Relaxed structures: ScAlN2

One point defect at a time was put into ScAlN2: N vacancy (next to 4 Al and 2 Sc); Al vacancy; Sc vacancy. The perfect cell has 64 atoms. Its lattice was held, and the atoms relaxed.

A neutral N vacancy (next to 4 Al and 2 Sc) in ScAlN2 (P4/mmm), 64-atom cell, relaxed in PBEsol:
{"group": "I4/mmm", "cell": {"a": 12.134, "c": 8.619}, "sites": [["Al", "8h", 0.125, 0.125, 0], ["Al", "8h", 0.1325, 0.1325, 0.5], ["Al", "16l", 0.1235, 0.3762, 0], ["N", "2a", 0, 0, 0], ["N", "4c", 0, 0.5, 0], ["N", "8h", 0.2477, 0.2477, 0], ["N", "8i", 0, 0.2468, 0], ["N", "8j", 0, 0.2546, 0.5], ["N", "16k", 0.125, 0.375, 0.25], ["N", "16m", 0.1245, 0.1245, 0.2589], ["Sc", "4d", 0, 0.5, 0.25], ["Sc", "4e", 0, 0, 0.2538], ["Sc", "8f", 0.25, 0.25, 0.25], ["Sc", "16n", 0, 0.2502, 0.2517]]}

A neutral Al vacancy in ScAlN2 (P4/mmm), 64-atom cell, relaxed in PBEsol:
{"group": "I4/mmm", "cell": {"a": 12.134, "c": 8.619}, "sites": [["Al", "2b", 0, 0, 0.5], ["Al", "4c", 0, 0.5, 0], ["Al", "8h", 0.2481, 0.2481, 0.5], ["Al", "8i", 0, 0.244, 0], ["Al", "8j", 0, 0.2512, 0.5], ["N", "4d", 0, 0.5, 0.25], ["N", "4e", 0, 0, 0.2799], ["N", "8f", 0.25, 0.25, 0.25], ["N", "8h", 0.1302, 0.1302, 0.5], ["N", "8h", 0.1382, 0.1382, 0], ["N", "16l", 0.1204, 0.375, 0.5], ["N", "16n", 0, 0.2492, 0.2463], ["Sc", "16k", 0.1252, 0.3748, 0.25], ["Sc", "16m", 0.1234, 0.1234, 0.2447]]}

A neutral Sc vacancy in ScAlN2 (P4/mmm), 64-atom cell, spin-polarized, relaxed in PBEsol:
{"group": "Fmm2", "cell": {"a": 17.16, "b": 17.16, "c": 8.619}, "sites": [["Al", "8c", 0, 0.1196, 0.1349], ["Al", "8c", 0, 0.1208, 0.6042], ["Al", "8d", 0.1196, 0, 0.135], ["Al", "8d", 0.1208, 0, 0.6043], ["Al", "16e", 0.1235, 0.2498, 0.1248], ["Al", "16e", 0.2498, 0.1235, 0.1248], ["N", "4a", 0, 0, 0.1286], ["N", "4a", 0, 0, 0.6279], ["N", "8b", 0.25, 0.25, 0.1254], ["N", "8c", 0, 0.1235, 0.8933], ["N", "8c", 0, 0.1295, 0.3704], ["N", "8c", 0, 0.2451, 0.6256], ["N", "8d", 0.1235, 0, 0.8931], ["N", "8d", 0.1295, 0, 0.3705], ["N", "8d", 0.2453, 0, 0.6256], ["N", "16e", 0.123, 0.123, 0.6235], ["N", "16e", 0.125, 0.2492, 0.8758], ["N", "16e", 0.1262, 0.1262, 0.1271], ["N", "16e", 0.2492, 0.125, 0.8758], ["Sc", "4a", 0, 0, 0.8754], ["Sc", "8b", 0.25, 0.25, 0.3752], ["Sc", "8c", 0, 0.2477, 0.8747], ["Sc", "8d", 0.2477, 0, 0.8748], ["Sc", "16e", 0.1228, 0.1228, 0.3728], ["Sc", "16e", 0.1241, 0.1241, 0.8756]]}
